Relaxed structures: Au6In2Sn

Films of Au6In2Sn were cut with (010) or (110) faces. Each has the bulk's composition, and bare surfaces. Indices refer to the conventional cell of the ordered crystal (C2/m). The in-plane lattice was held at the bulk's, and all atoms relaxed.

Au6In2Sn (C2/m), relaxed in LDA (VASP):
{"group": "C2/m", "cell": {"a": 4.892, "b": 15.843, "c": 4.891, "beta": 118.0}, "sites": [["Au", "4i", 0.1668, 0.5, 0.8326], ["Au", "8j", 0.1677, 0.1676, 0.3322], ["In", "4g", 0, 0.3334, 0], ["Sn", "2c", 0, 0, 0.5]]}

Au6In2Sn (C2/m), relaxed in vdW-DF3-opt1 (Quantum ESPRESSO):
{"group": "C2/m", "cell": {"a": 4.956, "b": 16.193, "c": 4.947, "beta": 118.41}, "sites": [["Au", "4i", 0.1663, 0.5, 0.8335], ["Au", "8j", 0.1671, 0.1672, 0.3321], ["In", "4g", 0, 0.3329, 0], ["Sn", "2c", 0, 0, 0.5]]}

The (010) surface of Au6In2Sn (C2/m), 8.0 Å film, relaxed in r2SCAN (our DFT code):
9
Lattice="4.9239 -0.0029 0 -2.332 4.3268 0 0 0 18.3754" pbc="T T F"
In 0 0 6.321
Au 2.506 1.44 6.419
Au 0.086 2.884 6.419
Au 3.727 0.711 9.188
Sn 1.296 2.162 9.188
Au -1.135 3.613 9.188
Au 2.506 1.44 11.956
Au 0.086 2.884 11.956
In 0 0 12.055

The (010) surface of Au6In2Sn (C2/m), 8.0 Å film, relaxed in PBEsol (our DFT code):
9
Lattice="4.9292 0.0016 0 -2.3306 4.3434 0 0 0 18.3754" pbc="T T F"
In 0 0 6.428
Au 2.513 1.446 6.543
Au 0.085 2.899 6.543
Au 3.731 0.718 9.188
Sn 1.299 2.173 9.188
Au -1.133 3.627 9.188
Au 2.513 1.446 11.833
Au 0.085 2.899 11.833
In 0 0 11.948

The (010) surface of Au6In2Sn (C2/m), 8.0 Å film, relaxed in LDA (VASP):
9
Lattice="4.8886 0.0063 0 -2.3073 4.3204 0 0 0 18.3754" pbc="T T F"
In 0 0 6.452
Au 2.495 1.441 6.578
Au 0.086 2.886 6.578
Au 3.702 0.718 9.188
Sn 1.291 2.163 9.188
Au -1.121 3.609 9.188
Au 2.495 1.441 11.798
Au 0.086 2.886 11.798
In 0 0 11.924

The (010) surface of Au6In2Sn (C2/m), 8.0 Å film, relaxed in vdW-DF3-opt1 (Quantum ESPRESSO):
9
Lattice="4.9442 -0.0111 0 -2.3488 4.3665 0 0 0 18.3754" pbc="T T F"
In 0 0 6.386
Au 2.518 1.446 6.517
Au 0.077 2.91 6.517
Au 3.743 0.71 9.188
Sn 1.298 2.178 9.188
Au -1.147 3.645 9.188
Au 2.518 1.446 11.859
Au 0.077 2.91 11.859
In 0 0 11.989
